Relaxed structures: CaSn2

A uniaxial stress strained CaSn2 along [11-20]. Positive strain is tensile. The atoms and the rest of the lattice relaxed, so that the only stress is the imposed one.

CaSn2 (P-3m1), relaxed in r2SCAN (our DFT code):
{"group": "P-3m1", "cell": {"a": 4.484, "c": 5.231}, "sites": [["Ca", "1a", 0, 0, 0], ["Sn", "2d", "1/3", "2/3", 0.3765]]}

CaSn2 (P-3m1), relaxed in LDA (VASP):
{"group": "P-3m1", "cell": {"a": 4.439, "c": 4.991}, "sites": [["Ca", "1a", 0, 0, 0], ["Sn", "2d", "1/3", "2/3", 0.3701]]}

CaSn2 (P-3m1), relaxed in optPBE-vdW (VASP):
{"group": "P-3m1", "cell": {"a": 4.549, "c": 5.194}, "sites": [["Ca", "1a", 0, 0, 0], ["Sn", "2d", "1/3", "2/3", 0.371]]}

CaSn2 (P-3m1), relaxed in LAK (VASP):
{"group": "P-3m1", "cell": {"a": 4.543, "c": 5.378}, "sites": [["Ca", "1a", 0, 0, 0], ["Sn", "2d", "1/3", "2/3", 0.3759]]}

CaSn2 (P-3m1), relaxed in HISS (our DFT code):
{"group": "P-3m1", "cell": {"a": 4.458, "c": 5.321}, "sites": [["Ca", "1a", 0, 0, 0], ["Sn", "2d", "1/3", "2/3", 0.3817]]}

CaSn2 (P-3m1), +1.5% uniaxial strain along [11-20], relaxed in r2SCAN (our DFT code):
{"group": "C2/m", "cell": {"a": 7.707, "b": 4.551, "c": 5.212, "beta": 90.66}, "sites": [["Ca", "2a", 0, 0, 0], ["Sn", "4i", 0.1668, 0.5, 0.3764]]}

CaSn2 (P-3m1), +1.5% uniaxial strain along [11-20], relaxed in PBEsol (our DFT code):
{"group": "C2/m", "cell": {"a": 7.663, "b": 4.542, "c": 5.068, "beta": 90.91}, "sites": [["Ca", "2a", 0, 0, 0], ["Sn", "4i", 0.1669, 0.5, 0.3729]]}

CaSn2 (P-3m1), +1.5% uniaxial strain along [11-20], relaxed in LDA (VASP):
{"group": "C2/m", "cell": {"a": 7.613, "b": 4.506, "c": 4.978, "beta": 90.89}, "sites": [["Ca", "2a", 0, 0, 0], ["Sn", "4i", 0.1668, 0.5, 0.3698]]}

CaSn2 (P-3m1), +1.5% uniaxial strain along [11-20], relaxed in optPBE-vdW (VASP):
{"group": "C2/m", "cell": {"a": 7.814, "b": 4.617, "c": 5.176, "beta": 90.73}, "sites": [["Ca", "2a", 0, 0, 0], ["Sn", "4i", 0.1668, 0.5, 0.3713]]}

CaSn2 (P-3m1), +1.5% uniaxial strain along [11-20], relaxed in LAK (VASP):
{"group": "C2/m", "cell": {"a": 7.81, "b": 4.611, "c": 5.352, "beta": 90.67}, "sites": [["Ca", "2a", 0, 0, 0], ["Sn", "4i", 0.167, 0.5, 0.3759]]}

CaSn2 (P-3m1), +1.5% uniaxial strain along [11-20], relaxed in HSE06 (our DFT code):
{"group": "C2/m", "cell": {"a": 7.723, "b": 4.552, "c": 5.225, "beta": 90.6}, "sites": [["Ca", "2a", 0, 0, 0], ["Sn", "4i", 0.1667, 0.5, 0.3787]]}

CaSn2 (P-3m1), +1.5% uniaxial strain along [11-20], relaxed in HISS (our DFT code):
{"group": "C2/m", "cell": {"a": 7.676, "b": 4.525, "c": 5.291, "beta": 90.56}, "sites": [["Ca", "2a", 0, 0, 0], ["Sn", "4i", 0.1668, 0.5, 0.3818]]}

CaSn2 (P-3m1), +3% uniaxial strain along [11-20], relaxed in r2SCAN (our DFT code):
{"group": "C2/m", "cell": {"a": 7.656, "b": 4.619, "c": 5.194, "beta": 91.35}, "sites": [["Ca", "2a", 0, 0, 0], ["Sn", "4i", 0.1669, 0.5, 0.3766]]}

CaSn2 (P-3m1), +3% uniaxial strain along [11-20], relaxed in PBEsol (our DFT code):
{"group": "C2/m", "cell": {"a": 7.596, "b": 4.609, "c": 5.051, "beta": 92.01}, "sites": [["Ca", "2a", 0, 0, 0], ["Sn", "4i", 0.1667, 0.5, 0.3742]]}

CaSn2 (P-3m1), +3% uniaxial strain along [11-20], relaxed in LDA (VASP):
{"group": "C2/m", "cell": {"a": 7.537, "b": 4.573, "c": 4.965, "beta": 92.02}, "sites": [["Ca", "2a", 0, 0, 0], ["Sn", "4i", 0.1666, 0.5, 0.3706]]}

CaSn2 (P-3m1), +3% uniaxial strain along [11-20], relaxed in optPBE-vdW (VASP):
{"group": "C2/m", "cell": {"a": 7.765, "b": 4.686, "c": 5.149, "beta": 91.35}, "sites": [["Ca", "2a", 0, 0, 0], ["Sn", "4i", 0.1668, 0.5, 0.3713]]}

CaSn2 (P-3m1), +3% uniaxial strain along [11-20], relaxed in LAK (VASP):
{"group": "C2/m", "cell": {"a": 7.765, "b": 4.679, "c": 5.331, "beta": 91.35}, "sites": [["Ca", "2a", 0, 0, 0], ["Sn", "4i", 0.1669, 0.5, 0.376]]}

CaSn2 (P-3m1), +3% uniaxial strain along [11-20], relaxed in HSE06 (our DFT code):
{"group": "C2/m", "cell": {"a": 7.651, "b": 4.62, "c": 5.208, "beta": 91.37}, "sites": [["Ca", "2a", 0, 0, 0], ["Sn", "4i", 0.1669, 0.5, 0.3788]]}

CaSn2 (P-3m1), +3% uniaxial strain along [11-20], relaxed in HISS (our DFT code):
{"group": "C2/m", "cell": {"a": 7.617, "b": 4.592, "c": 5.272, "beta": 91.2}, "sites": [["Ca", "2a", 0, 0, 0], ["Sn", "4i", 0.1669, 0.5, 0.3819]]}

CaSn2 (P-3m1), +4.5% uniaxial strain along [11-20], relaxed in r2SCAN (our DFT code):
{"group": "C2/m", "cell": {"a": 7.592, "b": 4.686, "c": 5.181, "beta": 92.15}, "sites": [["Ca", "2a", 0, 0, 0], ["Sn", "4i", 0.167, 0.5, 0.3777]]}

CaSn2 (P-3m1), +4.5% uniaxial strain along [11-20], relaxed in PBEsol (our DFT code):
{"group": "C2/m", "cell": {"a": 7.551, "b": 4.677, "c": 5.026, "beta": 92.71}, "sites": [["Ca", "2a", 0, 0, 0], ["Sn", "4i", 0.1667, 0.5, 0.3743]]}

CaSn2 (P-3m1), +4.5% uniaxial strain along [11-20], relaxed in LDA (VASP):
{"group": "C2/m", "cell": {"a": 7.492, "b": 4.639, "c": 4.933, "beta": 92.8}, "sites": [["Ca", "2a", 0, 0, 0], ["Sn", "4i", 0.1666, 0.5, 0.3711]]}

CaSn2 (P-3m1), +4.5% uniaxial strain along [11-20], relaxed in optPBE-vdW (VASP):
{"group": "C2/m", "cell": {"a": 7.701, "b": 4.754, "c": 5.127, "beta": 92.33}, "sites": [["Ca", "2a", 0, 0, 0], ["Sn", "4i", 0.1666, 0.5, 0.3719]]}

CaSn2 (P-3m1), +4.5% uniaxial strain along [11-20], relaxed in LAK (VASP):
{"group": "C2/m", "cell": {"a": 7.72, "b": 4.747, "c": 5.313, "beta": 92.0}, "sites": [["Ca", "2a", 0, 0, 0], ["Sn", "4i", 0.1669, 0.5, 0.3767]]}

CaSn2 (P-3m1), +4.5% uniaxial strain along [11-20], relaxed in HSE06 (our DFT code):
{"group": "C2/m", "cell": {"a": 7.605, "b": 4.687, "c": 5.187, "beta": 91.96}, "sites": [["Ca", "2a", 0, 0, 0], ["Sn", "4i", 0.1668, 0.5, 0.3788]]}

CaSn2 (P-3m1), +4.5% uniaxial strain along [11-20], relaxed in HISS (our DFT code):
{"group": "C2/m", "cell": {"a": 7.576, "b": 4.659, "c": 5.248, "beta": 91.71}, "sites": [["Ca", "2a", 0, 0, 0], ["Sn", "4i", 0.1671, 0.5, 0.382]]}

CaSn2 (P-3m1), +4.5% uniaxial strain along [11-20], other dimensions held, relaxed in r2SCAN (our DFT code):
{"group": "C2/m", "cell": {"a": 7.767, "b": 4.686, "c": 5.229, "beta": 90.0}, "sites": [["Ca", "2a", 0, 0, 0], ["Sn", "4i", 0.168, 0.5, 0.6214]]}

CaSn2 (P-3m1), +4.5% uniaxial strain along [11-20], other dimensions held, relaxed in PBEsol (our DFT code):
{"group": "C2/m", "cell": {"a": 7.751, "b": 4.677, "c": 5.071, "beta": 90.0}, "sites": [["Ca", "2a", 0, 0, 0], ["Sn", "4i", 0.168, 0.5, 0.6251]]}

CaSn2 (P-3m1), +4.5% uniaxial strain along [11-20], other dimensions held, relaxed in LDA (VASP):
{"group": "C2/m", "cell": {"a": 7.689, "b": 4.639, "c": 4.99, "beta": 90.0}, "sites": [["Ca", "2a", 0, 0, 0], ["Sn", "4i", 0.1679, 0.5, 0.628]]}

CaSn2 (P-3m1), +4.5% uniaxial strain along [11-20], other dimensions held, relaxed in optPBE-vdW (VASP):
{"group": "C2/m", "cell": {"a": 7.879, "b": 4.754, "c": 5.193, "beta": 90.0}, "sites": [["Ca", "2a", 0, 0, 0], ["Sn", "4i", 0.1678, 0.5, 0.6272]]}

CaSn2 (P-3m1), +4.5% uniaxial strain along [11-20], other dimensions held, relaxed in LAK (VASP):
{"group": "C2/m", "cell": {"a": 7.868, "b": 4.747, "c": 5.379, "beta": 90.0}, "sites": [["Ca", "2a", 0, 0, 0], ["Sn", "4i", 0.168, 0.5, 0.6222]]}

CaSn2 (P-3m1), +4.5% uniaxial strain along [11-20], other dimensions held, relaxed in HSE06 (our DFT code):
{"group": "C2/m", "cell": {"a": 7.768, "b": 4.687, "c": 5.254, "beta": 90.0}, "sites": [["Ca", "2a", 0, 0, 0], ["Sn", "4i", 0.1679, 0.5, 0.6197]]}

CaSn2 (P-3m1), +4.5% uniaxial strain along [11-20], other dimensions held, relaxed in HISS (our DFT code):
{"group": "C2/m", "cell": {"a": 7.722, "b": 4.659, "c": 5.321, "beta": 90.0}, "sites": [["Ca", "2a", 0, 0, 0], ["Sn", "4i", 0.1679, 0.5, 0.6166]]}
